Crystal record: GdYNi2P8 (I4/mmm)

The starting structure is that of YNiB4 (I4/mmm), with the Y on one of its sites replaced by Gd, and B replaced by P.

Method
VASP relaxed the atoms and the lattice in PBE+U, with PBE PAW potentials (P, Ni_pv, Y_sv, Gd), a 520 eV cutoff, Gaussian smearing of 0.1 eV, U = 6 eV on Gd f and 4×4×4 k-points along the computed cell's own vectors. The spins are collinear and spin–orbit coupling is left out, so no moment has an orbital part. An atom's moment is the part within a sphere round it, so the atoms' moments needn't add up to the cell's. In a test, a search of spin orders like the one below ended with antiparallel spins for three in four known antiferromagnets, and with parallel ones for seven in eight ferromagnets.

Computing times, on virtual CPUs of a shared Intel Xeon server
Method | k-points | Work | Runs | Total CPU time
PBE+U (VASP) | 4×4×4 | 1 cell of 24 atoms, relaxed | 15 | 25 h
A total includes any relaxation, mostly from another method's geometry, and further runs for band edges, spin states, other properties or references, whose cells and meshes can differ.

A machine-learned potential finds that the relaxed structure, once disturbed, distorts and gains about 235 meV per atom or more. The atoms moved far, or the cell changed much in shape, as it relaxed. So its bonds may not be those of the starting structure. The PBE+U formation energy is against the pure elements, each relaxed by the same method, and has no fitted corrections. In a test on known compounds, such values lay typically 0.05 eV per atom from measured enthalpies, and over 0.18 in one case of ten. It doesn't show whether the crystal is stable against other compounds.

Structure
The crystal is tetragonal (I4/mmm). Its 24-atom cell in fractional coordinates:
a, b, c = 8.434, 8.434, 8.434 Å; α, β, γ = 103.64°, 103.64°, 121.9°
P 0.3234 0.1073 0.4308
P 0.6766 0.8927 0.5692
P 0.3234 0.8927 0.2161
P 0.6766 0.1073 0.7839
P 0.1073 0.6766 0.7839
P 0.8927 0.3234 0.2161
P 0.1073 0.3234 0.4308
P 0.8927 0.6766 0.5692
P 0.1806 0.1806 0.6478
P 0.5329 0.5329 0.3522
P 0.1806 0.5329 0
P 0.5329 0.1806 0
P 0.8194 0.8194 0.3522
P 0.4671 0.4671 0.6478
P 0.8194 0.4671 0
P 0.4671 0.8194 0
Ni 0.2382 0.5 0.7382
Ni 0.7618 0.5 0.2618
Ni 0.5 0.7618 0.2618
Ni 0.5 0.2382 0.7382
Y 0.75 0.25 0.5
Y 0.25 0.75 0.5
Gd 0.7737 0.7737 0
Gd 0.2263 0.2263 0

Spin moments in μB, in the same order of atoms:
PBE+U: 0.00 0.00 0.00 0.00 0.00 0.00 0.00 0.00 0.00 0.00 0.00 0.00 0.00 0.00 0.00 0.00 0.00 0.00 0.00 0.00 0.00 0.00 7.00 7.00

Results
Net spin moment of the 24-atom cell: PBE+U gives 14.95 μB
Formation energy: PBE+U gives −0.188 eV/atom
Volume: PBE+U gives 18.55 Å³ per atom

In PBE+U the state given has parallel spins, and no gap or one of under 0.1 eV. Its spins started with sizes of 1.5 μB on Ni and 7 μB on Gd. The crystal was first relaxed from a start with the spin of Gd opposed to those of the 3d metals, and two other patterns of signs were then tried at that geometry. The first state is the one given. The nearest other had antiparallel spins that cancel, and lay 81 meV per atom of Gd above it. An order that wasn't tried may lie lower. The relaxation kept the symmetry of the atoms and their starting spins. Any distortions of under 0.02 Å were then averaged out.